Relaxed structures: Ga2AlAs3

One point defect at a time was put into Ga2AlAs3: Al vacancy (site 2 of 2); Ga-on-Al antisite (site 2 of 2); As vacancy (site 5 of 6). The perfect cell has 24 atoms. Its lattice was held, and the atoms relaxed.

A neutral Al vacancy (site 2 of 2) in Ga2AlAs3 (Pm), 24-atom cell, relaxed in PBE (GPAW):
23
Lattice="7.0476 -4.0736 -0.003 -7.0476 -4.0736 0.003 0.0043 4.0736 -9.9684" pbc="T T T"
As 1.165 -2.037 -9.158
As 1.162 2.037 -9.163
As -2.32 0.015 -9.129
As 4.728 -0.015 -9.132
Ga 1.176 -2.037 -6.648
Ga -2.315 0.048 -6.596
Ga 4.733 -0.048 -6.6
Ga 1.135 2.037 -6.626
As 2.356 -4.076 -5.817
As -1.179 -2.037 -5.809
As 2.356 0.003 -5.817
As 5.887 -2.037 -5.604
Ga 2.32 -4.054 -3.31
Al -1.158 -2.037 -3.319
Ga 2.32 -0.02 -3.31
As -0.072 -4.151 -2.553
As -0.072 0.078 -2.553
As -3.522 -2.037 -2.517
As 3.633 -2.037 -2.532
Al 0.003 -4.082 -0.064
Al 0.003 0.009 -0.064
Ga -3.502 -6.11 -0.01
Ga -3.527 -2.037 -0.013

A neutral Ga-on-Al antisite (site 2 of 2) in Ga2AlAs3 (Pm), 24-atom cell, relaxed in PBE (GPAW):
24
Lattice="7.0476 -4.0736 -0.003 -7.0476 -4.0736 0.003 0.0043 4.0736 -9.9684" pbc="T T T"
Ga -3.52 -2.037 -9.963
Ga 3.527 -2.037 -9.968
As 1.167 -2.037 -9.149
As -2.334 0 -9.14
As 4.714 0 -9.143
As 1.167 2.037 -9.15
Ga 1.175 -2.037 -6.651
Ga 1.177 2.037 -6.651
Ga -2.346 -4.072 -6.644
Ga -2.346 -0.002 -6.644
As 2.35 -4.074 -5.818
As -1.172 -2.037 -5.8
As 5.875 -2.037 -5.816
As 2.35 0 -5.818
Ga -1.17 -6.11 -3.319
Ga 2.348 -4.075 -3.323
Al -1.17 -2.037 -3.319
Ga 2.348 0.002 -3.323
As -0.004 -4.064 -2.484
As -3.512 -2.037 -2.495
As 3.524 -2.037 -2.494
As -0.004 -0.009 -2.484
Al -7.044 -4.073 0.002
Al 0.004 -4.074 -0.001

A neutral As vacancy (site 5 of 6) in Ga2AlAs3 (Pm), 24-atom cell, relaxed in PBE (GPAW):
23
Lattice="7.0476 -4.0736 -0.003 -7.0476 -4.0736 0.003 0.0043 4.0736 -9.9684" pbc="T T T"
Al -7.024 0 -9.956
Al 0.065 0 -9.935
As -2.346 0 -9.239
As 1.18 -2.063 -9.054
As 4.719 0 -9.142
As 1.18 2.063 -9.054
Ga -2.075 0 -6.764
Ga 4.66 0 -6.645
Ga 1.267 -2.169 -6.487
Ga -5.781 -1.904 -6.484
As -1.162 -2.071 -5.765
As 5.886 -2.003 -5.768
As 2.331 0 -5.78
Ga 2.202 -4.074 -3.705
Ga -4.673 -4.074 -3.288
Al -1.225 -2.026 -3.265
Al 5.823 -2.048 -3.268
As 3.453 -2.121 -2.564
As -3.595 -1.953 -2.561
As -0.04 -4.074 -2.501
As -0.009 0 -2.475
Ga 3.482 -6.063 -0.039
Ga 3.482 -2.084 -0.039
